Relaxed structures: Ti4GaAl3

In Ti4GaAl3, one Ti atom in 16 was replaced by Zr or Nb. All runs used one cell of 32 atoms, in which the atoms and the lattice relaxed.

Zr substituting for Ti in Ti4GaAl3 (Pmmm), 1 in 16, relaxed in PBE:
32
Lattice="0.0004 5.6776 5.6656 0.0004 -5.6776 5.6656 8.1152 0 5.6661" pbc="T T T"
Al 0.015 0.029 2.86
Ti 2.045 -1.419 4.245
Ti 2.038 1.419 4.246
Al 4.043 0.031 5.632
Al 0.016 2.81 5.638
Al 0.018 -2.831 5.674
Al 0.018 -0.008 5.674
Al 4.04 2.845 5.672
Ti 2.047 -4.257 7.086
Ti 2.101 -1.419 7.086
Zr 6.07 -1.419 7.087
Ti 2.047 1.418 7.086
Ti 6.068 1.48 7.085
Ti 1.989 4.258 7.085
Ga 4.044 -2.874 8.534
Al 0.017 -2.831 8.49
Al 0.017 -0.008 8.49
Ga 4.044 0.035 8.534
Al 0.016 2.81 8.526
Ga 4.041 2.845 8.491
Ga 4.041 5.671 8.491
Ti 6.076 -4.258 9.913
Ti 2.048 -1.419 9.909
Ti 2.039 1.42 9.911
Ti 6.076 1.419 9.913
Ti 6.069 4.258 9.851
Ti 6.069 -1.419 9.974
Al 0.016 0.029 11.303
Al 4.04 -0.007 11.337
Al 4.043 2.808 11.298
Ti 6.072 -1.419 12.751
Ti 6.069 1.359 12.751

Nb substituting for Ti in Ti4GaAl3 (Pmmm), 1 in 16, relaxed in PBE:
32
Lattice="-0.0005 5.6506 5.639 -0.0005 -5.6506 5.639 8.1067 0 5.6384" pbc="T T T"
Al 0.005 0.005 2.824
Ti 2.041 -1.413 4.226
Ti 2.04 1.412 4.226
Al 0.001 -2.822 5.642
Al 0.001 -0.004 5.642
Al 4.047 0.006 5.632
Al 0.006 2.819 5.633
Al 4.051 2.828 5.642
Nb 6.069 -1.413 7.046
Ti 2.042 -4.238 7.052
Ti 2.061 -1.413 7.052
Ti 2.042 1.412 7.052
Ti 6.065 1.414 7.052
Ti 2.023 4.238 7.051
Al 0.001 -2.822 8.454
Ga 4.044 -2.836 8.469
Al 0.001 -0.004 8.454
Ga 4.044 0.011 8.469
Al 0.004 2.82 8.463
Ga 4.051 2.828 8.456
Ga 4.051 5.647 8.456
Ti 6.066 -4.238 9.866
Ti 2.042 -1.413 9.865
Ti 6.063 -1.413 9.865
Ti 2.039 1.413 9.865
Ti 6.066 1.413 9.866
Ti 6.066 4.238 9.86
Al 0.006 0.006 11.272
Al 4.051 -0.003 11.281
Al 4.046 2.82 11.271
Ti 6.065 -1.413 12.689
Ti 6.064 1.411 12.691
